Orthorhombic La2NiSn from first principles

La2NiSn was derived from La2NiSb (Pnma) by replacing Sb by Sn.

Method
Structure relaxed by r2SCAN in a DFT program. Relaxed separately: the hybrid HSE06, PBEsol and the machine-learned potential SevenNet-0.

Computing times, on virtual CPUs of a shared AMD EPYC server
Method | k-points | One run
r2SCAN | 4×7×3 | 1.8 min on 2 CPUs
PBEsol | 4×7×3 | 1.9 min on 1 CPU
r2SCAN (second run) | 4×7×3 | 48 s on 2 CPUs
HSE06 | 4×7×3 | 81 s on 12 CPUs
HSE12 | 4×7×3 | 89 s on 12 CPUs
SevenNet-0 | n/a | under 1 s on 1 CPU
One run is the wall time to compute the 16-atom cell from scratch, at fixed geometry with those k-points, plus any analysis of its bands, orbitals and charges, which differs between methods.

The properties listed below are for a state with no moment on Ni. HSE06 tends to make a metal's bands too wide and its moments too large, so a GGA is often nearer to measurement. The density of states is a broadened average over interpolated bands, and can be 20% or more from the value at the Fermi level itself.

Structure
Orthorhombic, Pnma (No. 62), with a = 8.438 Å, b = 4.603 Å, c = 11.593 Å
Ni 4c (0.431, 1/4, 0.4777)
Sn 4c (0.168, 1/4, 0.3383)
La 4c (0.044, 1/4, 0.8043), 4c (0.284, 1/4, 0.0468)

Stability
At 0 K, PBEsol finds no imaginary vibration at the zone centre.

Properties
Property | r2SCAN | HSE06 | PBEsol | SevenNet-0
Formation energy (eV/atom) | −0.673 | −0.695 | −0.614 | −0.625
Volume per atom (Å³) | 28.14 | 28.04 | 26.83 | 28.30
Bulk modulus (GPa) | 54 | n/a | 57 | 45
Density of states within 0.4 eV of E_F (states/eV per atom) | 0.70 | 0.53 | 0.83 | n/a
Shear modulus (GPa) | 24 | n/a | 24 | 10
Debye temperature from elasticity (K) | 207 | n/a | 205 | 138
Highest phonon at Γ (cm⁻¹) | n/a | n/a | 160 | 153

It has no band gap in r2SCAN. It has none in HSE06 or HSE12 either.